Computed properties of NaAgH2O2 (Pm)

The starting structure is that of NaOH (P2_1/m), with 1/2 of the Na replaced by Ag in one ordered arrangement.

Method
Structure relaxed by PBEsol in the program VASP. Also run on that structure: LAK (VASP). Relaxed separately: the machine-learned potential MACE-MPA-0.

Computing times, on virtual CPUs of a shared server
Method | k-points | One run
PBEsol (VASP) | 11×10×7 | 2.2 min on 1 CPU
LAK (VASP) | 11×10×7 | 5.1 min on 2 CPUs
MACE-MPA-0 | n/a | under 1 s on 1 CPU
One run is the wall time to compute the 6-atom cell from scratch, at fixed geometry with those k-points, plus any analysis of its bands, orbitals and charges, which differs between methods.

A machine-learned potential finds that this structure, once disturbed, distorts and gains at least 43 meV per atom. The density of states is a broadened average over interpolated bands, and can be 20% or more from the value at the Fermi level itself.

Structure
The crystal is monoclinic (Pm). Its primitive cell in POSCAR format:
NaAgH2O2
1.0
3.3455 0 -0.1331
0 3.4207 0
-1.7592 0 5.554
H O Na Ag
2 2 1 1
Direct
0.0095 0 0.4195
0.9134 0.5 0.588
0.1594 0.5 0.7409
0.8858 0 0.2405
0.6693 0 0.8167
0.3626 0.5 0.1943

Stability
At 0 K, MACE-MPA-0 finds it unstable, with imaginary vibration at the zone centre (down to 122i cm⁻¹).

Properties
Band gap (eV): PBEsol gives 0.00, LAK gives 0.15
Formation energy (eV/atom): PBEsol gives −0.882, MACE-MPA-0 gives −0.986
Volume per atom (Å³): PBEsol gives 10.46, MACE-MPA-0 gives 11.88
Density of states at E_F (states/eV per atom): PBEsol gives 0.05

It has no band gap in PBEsol, and the states at the Fermi level are mainly Ag d and O p.